Relaxed structures: ScAg2

The outermost plane of Ag on both faces of a (100) film of ScAg2 was replaced by Mg, Au or Hg. The film has 12 atoms in its cell. They relaxed, at the in-plane lattice that an earlier step gave it.

A (100) film of ScAg2, about 7 Å thick, relaxed in PBE (GPAW):
12
Lattice="8.9693 0 0 0 3.568 0 0 0 18.3519" pbc="T T F"
Ag 1.447 1.784 6.533
Ag 7.523 1.784 6.533
Sc 4.485 1.784 6.646
Ag 2.975 0 8.233
Ag 5.995 0 8.233
Sc 0 0 8.262
Ag 1.51 1.784 10.119
Sc 4.485 1.784 10.09
Ag 7.459 1.784 10.119
Sc 0 0 11.706
Ag 3.038 0 11.819
Ag 5.931 0 11.819

A (100) film of ScAg2, about 7 Å thick, with Mg for the outermost Ag, relaxed in PBE (GPAW):
12
Lattice="8.9693 0 0 0 3.568 0 0 0 18.3013" pbc="T T F"
Mg 1.485 1.784 6.244
Mg 7.484 1.784 6.244
Sc 4.485 1.784 6.551
Ag 2.924 0 8.163
Ag 6.045 0 8.163
Sc 0 0 8.364
Sc 4.485 1.784 9.937
Ag 1.561 1.784 10.138
Ag 7.409 1.784 10.138
Sc 0 0 11.75
Mg 3 0 12.058
Mg 5.97 0 12.058

A (100) film of ScAg2, about 7 Å thick, with Au for the outermost Ag, relaxed in PBE (GPAW):
12
Lattice="8.9693 0 0 0 3.568 0 0 0 18.3013" pbc="T T F"
Au 1.485 1.784 6.573
Sc 4.485 1.784 6.626
Au 7.485 1.784 6.573
Sc 0 0 8.095
Ag 3.023 0 8.268
Ag 5.946 0 8.268
Ag 1.461 1.784 10.033
Ag 7.508 1.784 10.033
Sc 4.485 1.784 10.206
Sc 0 0 11.676
Au 3 0 11.728
Au 5.969 0 11.728

A (100) film of ScAg2, about 7 Å thick, with Hg for the outermost Ag, relaxed in PBE (GPAW):
12
Lattice="8.9693 0 0 0 3.568 0 0 0 18.3013" pbc="T T F"
Hg 1.556 1.784 6.2
Hg 7.413 1.784 6.2
Sc 4.485 1.784 6.645
Sc 0 0 8.091
Ag 3.026 0 8.358
Ag 5.943 0 8.358
Ag 1.459 1.784 9.944
Ag 7.511 1.784 9.944
Sc 4.485 1.784 10.211
Sc 0 0 11.656
Hg 2.928 0 12.101
Hg 6.041 0 12.101
